Tetragonal Na4InBr5 from first principles

The starting structure is a calculated one, made by putting other elements into a structure from the Materials Project or the Crystallography Open Database and relaxing it with the learned potential PET-OMat.

How was it computed?
We optimised the atoms and lattice with plane-wave HSE06 in our DFT code, keeping the symmetry. For comparison we relaxed it with r2SCAN (our DFT code), the machine-learned potential SevenNet-l3i5 and r2SCAN+rVV10 (our DFT code).

Computing times, on virtual CPUs of a shared AMD EPYC server
Method | k-points | One run
HSE06 (our DFT code) | 5×5×5 | 50 s on 4 CPUs
HSE06 (VASP) | 3×3×3 | not given
r2SCAN (our DFT code) | 5×5×5 | 44 s on 1 CPU
r2SCAN+rVV10 (our DFT code) | 5×5×5 | 25 s on 1 CPU
HISS+SOC (our DFT code) | 3×3×3 | 98 s on 4 CPUs
SevenNet-l3i5 | n/a | under 1 s on 1 CPU
One run is the wall time to compute the 10-atom cell from scratch, at fixed geometry with those k-points, plus any analysis of its bands, orbitals and charges, which differs between methods. Semilocal runs correct the energies, forces and stresses of HSE06 (VASP) for a coarse k-mesh, and a single run's time leaves them out.

The formation energy's elemental references include the Br2 molecule.

Where are the atoms?
The crystal is tetragonal (I4/m). Its primitive cell in POSCAR format:
Na4InBr5
1.0
-4.8617 4.8617 3.1103
4.8617 -4.8617 3.1103
4.8617 4.8617 -3.1103
Na Br In
4 5 1
Direct
0.1971 0.3931 0.5902
0.8029 0.6069 0.4098
0.6069 0.1971 0.804
0.3931 0.8029 0.196
0.5 0.5 0
0.1115 0.6823 0.7938
0.8885 0.3177 0.2062
0.3177 0.1115 0.4292
0.6823 0.8885 0.5708
0 0 0

Na has 6 Br at 2.93 to 3.12 Å; In has 6 Br at 3.11 to 3.27 Å.

What does the calculation predict?
Property | HSE06 | r2SCAN | SevenNet-l3i5 | r2SCAN+rVV10
Band gap (eV) | 3.36 | 2.93 | n/a | 2.80
Formation energy (eV/atom) | −1.527 | −1.655 | −1.456 | −1.705
Volume per atom (Å³) | 29.41 | 28.73 | 29.98 | 27.96
Bulk modulus (GPa) | n/a | n/a | 17 | n/a
Harmonic-mean electron mass (m_e) | n/a | 0.444 | n/a | 0.435
Harmonic-mean hole mass (m_e) | n/a | 0.53 | n/a | 0.50

In HSE06 the gap is nearly direct.

What is known of its stability?
At 0 K, PBEsol in our DFT code finds no imaginary vibration at the zone centre.